Relaxed structures: Sn3Ge3N8

Biaxial strain was applied to Sn3Ge3N8 in the (0001) plane. Positive strain is tensile. Indices refer to the conventional cell of the ordered crystal (R3). On the cubic axes of the simpler crystal in which Ge and Sn aren't told apart, (0001) is of the type {111}. The atoms and the rest of the lattice relaxed, so that the only stress is the imposed one.

Sn3Ge3N8 (R3), -0.8% biaxial strain in the (0001) plane, relaxed in PBEsol (VASP):
{"group": "R3", "cell": {"a": 9.976, "c": 6.271}, "sites": [["Ge", "9b", 0.1673, 0.4583, 0.0766], ["N", "3a", 0, 0, 0.4627], ["N", "3a", 0, 0, 0.985], ["N", "9b", 0.1435, 0.3404, 0.3252], ["N", "9b", 0.1584, 0.8169, 0.8637], ["Sn", "9b", 0.1735, 0.7233, 0.5853]]}

Sn3Ge3N8 (R3), -1.6% biaxial strain in the (0001) plane, relaxed in PBEsol (VASP):
{"group": "R3", "cell": {"a": 9.896, "c": 6.294}, "sites": [["Ge", "9b", 0.1682, 0.4576, 0.0755], ["N", "3a", 0, 0, 0.4661], ["N", "3a", 0, 0, 0.9926], ["N", "9b", 0.1441, 0.3389, 0.3232], ["N", "9b", 0.1581, 0.8199, 0.8629], ["Sn", "9b", 0.1755, 0.7267, 0.5855]]}

Sn3Ge3N8 (R3), -2.4% biaxial strain in the (0001) plane, relaxed in PBEsol (VASP):
{"group": "R3", "cell": {"a": 9.816, "c": 6.316}, "sites": [["Ge", "9b", 0.1692, 0.4568, 0.0744], ["N", "3a", 0, 0, 0.0004], ["N", "3a", 0, 0, 0.4694], ["N", "9b", 0.1447, 0.3372, 0.3211], ["N", "9b", 0.1576, 0.8231, 0.8622], ["Sn", "9b", 0.1781, 0.7305, 0.5857]]}

Sn3Ge3N8 (R3), -2.4% biaxial strain in the (0001) plane, other dimensions held, relaxed in PBEsol (VASP):
{"group": "R3", "cell": {"a": 9.816, "c": 6.248}, "sites": [["Ge", "9b", 0.1689, 0.4573, 0.0747], ["N", "3a", 0, 0, 0.0042], ["N", "3a", 0, 0, 0.4731], ["N", "9b", 0.1463, 0.3358, 0.3202], ["N", "9b", 0.1597, 0.8261, 0.8606], ["Sn", "9b", 0.1774, 0.7287, 0.5853]]}
